Fe2ZnAl (I4/mmm)

The starting structure is a calculated one from the Alexandria database (agm005760530).

Method
The geometry is from r2SCAN (our DFT code, 500 eV cutoff) under symmetry constraints. Single-point runs followed with the hybrid HSE06 (our DFT code) and the hybrid HSE12 (our DFT code). Values from PBEsol (our DFT code) follow a separate relaxation.

Computing times, on virtual CPUs of a shared AMD EPYC server
Method | k-points | One run
r2SCAN (our DFT code) | 11×11×11 | 2.7 min on 1 CPU
r2SCAN (VASP) | 11×11×11 | not given
PBEsol (our DFT code) | 11×11×11 | 75 s on 1 CPU
r2SCAN (our DFT code, second run) | 11×11×11 | 2.7 min on 4 CPUs
HSE06 (our DFT code) | 9×9×9 | 50 s on 16 CPUs
HSE12 (our DFT code) | 9×9×9 | 60 s on 16 CPUs
One run is the wall time to compute the 8-atom cell from scratch, at fixed geometry with those k-points, plus any analysis of its bands, orbitals and charges, which differs between methods.

r2SCAN tends to overstate a metal's moments. HSE06 tends to make a metal's bands too wide and its moments too large, so a GGA is often nearer to measurement. HSE12 tends to make a metal's bands too wide and its moments too large, so a GGA is often nearer to measurement. HSE12 is a refit of the screened hybrid HSE06, with more exact exchange. The density of states is a broadened average over interpolated bands, and can be 20% or more from the value at the Fermi level itself. The spins were started parallel.

Structure
data_Fe2ZnAl
_symmetry_space_group_name_H-M 'I4/mmm'
_symmetry_Int_Tables_number 139
_cell_length_a 3.579
_cell_length_b 3.579
_cell_length_c 15.83
_cell_angle_alpha 90
_cell_angle_beta 90
_cell_angle_gamma 90
loop_
_atom_site_label
_atom_site_fract_x
_atom_site_fract_y
_atom_site_fract_z
Al1 0 0 0.3801
Fe1 0 0.5 0
Fe2 0 0 0.1207
Zn1 0 0.5 0.25

Properties
Formation energy (eV/atom): r2SCAN gives −0.095, PBEsol gives −0.127
Spin moment per atom (μB): r2SCAN gives 1.15, HSE06 gives 1.31, PBEsol gives 0.96, HSE12 gives 1.35
Volume per atom (Å³): r2SCAN gives 12.67, PBEsol gives 12.15
Density of states within 0.4 eV of E_F (states/eV per atom): r2SCAN gives 0.50, HSE06 gives 0.33, PBEsol gives 0.68, HSE12 gives 0.26

It has no band gap in r2SCAN, and the states at the Fermi level are mainly Fe d. It has none in HSE06 or HSE12 either.

Stability
At 0 K, PBEsol finds almost no stiffness against one strain.